Nb5C2N3 (Immm)

The starting structure is that of NbN (Fm-3m), with 2/5 of the N replaced by C in one ordered arrangement.

Method
Structure relaxed by PBE in the program VASP. Relaxed separately: the machine-learned potential PET-OMAD-S.

Computing times, on virtual CPUs of a shared server
Method | k-points | One run
PBE (VASP) | 10×10×10 | 3.1 min on 8 CPUs
PET-OMAD-S | n/a | under 1 s on 1 CPU
One run is the wall time to compute the 10-atom cell from scratch, at fixed geometry with those k-points, plus any analysis of its bands, orbitals and charges, which differs between methods.

A machine-learned potential finds that this structure, once disturbed, distorts and gains at least 5 meV per atom. The density of states is a broadened average over interpolated bands, and can be 20% or more from the value at the Fermi level itself. The formation energy's elemental references include diamond-cubic C.

Structure
The crystal is orthorhombic (Immm). Its primitive cell in JSON:
{"lattice_angstrom": [[0.0, -3.1396, 0.0], [-4.4265, 0.0, 0.0], [2.2132, 1.5698, -7.9169]], "species": ["C", "C", "N", "N", "N", "Nb", "Nb", "Nb", "Nb", "Nb"], "fractional": [[0.0984, 0.0984, 0.1967], [0.9016, 0.9016, 0.8033], [0.7023, 0.7023, 0.4046], [0.5, 0.5, 0.0], [0.2977, 0.2977, 0.5954], [0.6932, 0.1932, 0.3865], [0.1022, 0.6022, 0.2045], [0.5, 0.0, 0.0], [0.8978, 0.3978, 0.7955], [0.3068, 0.8068, 0.6135]]}

Properties
Property | PBE | PET-OMAD-S
Formation energy (eV/atom) | −0.872 | −0.987
Volume per atom (Å³) | 11.00 | 10.76
Bulk modulus (GPa) | n/a | 291
Density of states at E_F (states/eV per atom) | 0.42 | n/a

It has no band gap in PBE, and the states at the Fermi level are mainly Nb d.

Stability
At 0 K, PET-OMAD-S finds it unstable, with imaginary vibration in a supercell of 80 atoms (down to 138i cm⁻¹).